Relaxed structures: Ta2O5

In Ta2O5, one Ta atom in 8 was replaced by Zr, Nb or Sn. All runs used one cell of 28 atoms, in which the atoms and the lattice relaxed.

Zr substituting for Ta in Ta2O5 (Cmmm), 1 in 8, relaxed in r2SCAN (VASP):
28
Lattice="0 -7.7635 0 1.8954 3.8817 6.5278 -7.731 -3.8817 0.165" pbc="T T T"
O -0.949 -7.763 0.833
O -4.787 -7.763 1.014
O -4.828 -3.882 0.977
O -0.954 -3.882 0.958
O -6.775 -9.699 1.4
Ta -2.859 -7.763 1.439
O -6.775 -5.828 1.4
O -2.855 -5.823 1.437
Ta -2.877 -3.882 1.447
O -2.855 -1.94 1.437
Ta -6.722 -7.763 1.517
Ta -6.726 -3.882 1.508
O -6.644 -3.882 3.339
O -6.627 -7.763 3.403
O -2.923 -3.882 3.372
O -2.822 0 3.36
O 0.675 -2.001 5.095
O 0.675 2.001 5.095
Ta 0.936 -3.882 5.169
Zr 0.921 0 5.185
O -2.977 -5.825 5.328
Ta -2.94 -3.882 5.27
O -2.977 -1.939 5.328
Ta -2.937 0 5.259
O -1.04 -3.882 5.799
O -4.885 0 5.774
O -1.084 0 5.844
O -4.818 -3.882 5.876

Nb substituting for Ta in Ta2O5 (Cmmm), 1 in 8, relaxed in r2SCAN (VASP):
28
Lattice="0 -7.7269 0 1.9732 3.8634 6.5153 -7.6871 -3.8634 0.0593" pbc="T T T"
O -0.955 -7.727 0.849
O -4.796 -7.727 0.879
O -4.798 -3.863 0.873
O -0.954 -3.863 0.888
O -2.878 -5.796 1.33
O -2.878 -1.931 1.33
O -6.708 -9.66 1.383
Ta -6.723 -7.727 1.408
Ta -2.875 -7.727 1.384
O -6.708 -5.794 1.383
Ta -6.714 -3.863 1.393
Ta -2.865 -3.863 1.383
O -6.696 -7.727 3.322
O -2.877 -3.863 3.288
O -2.848 0 3.285
O 0.985 0 3.253
Nb 1.001 0 5.132
O -2.845 -5.796 5.235
Ta -2.849 -3.863 5.191
Ta 0.998 -3.863 5.157
O -2.845 -1.931 5.235
O 1.009 -1.923 5.223
Ta -2.833 0 5.19
O 1.009 1.923 5.223
O -4.763 -3.863 5.735
O -0.916 -3.863 5.679
O -4.76 0 5.72
O -0.911 0 5.692

Sn substituting for Ta in Ta2O5 (Cmmm), 1 in 8, spin-polarized, relaxed in r2SCAN (VASP):
28
Lattice="0 -7.7506 0 1.9821 3.8753 6.5388 -7.7215 -3.8753 0.0595" pbc="T T T"
O -0.964 -7.751 0.849
O -4.803 -7.751 0.914
O -4.827 -3.875 0.901
O -0.964 -3.875 0.893
O -6.745 -9.683 1.314
O -6.745 -5.818 1.314
Ta -6.737 -7.751 1.412
Ta -2.877 -7.751 1.394
O -2.888 -5.814 1.368
Ta -6.752 -3.875 1.44
Ta -2.899 -3.875 1.387
O -2.888 -1.936 1.368
O 0.97 0 3.206
O -6.73 -7.751 3.307
O -2.88 -3.875 3.304
O -2.846 0 3.302
Ta -2.855 -3.875 5.201
Ta 1.009 -3.875 5.173
O 0.996 -1.977 5.206
Ta -2.856 0 5.206
Sn 1.003 0 5.21
O 0.996 1.977 5.206
O -2.836 -5.813 5.259
O -2.836 -1.938 5.259
O -0.925 -3.875 5.733
O -4.775 0 5.712
O -4.721 -3.875 5.767
O -0.976 0 5.771
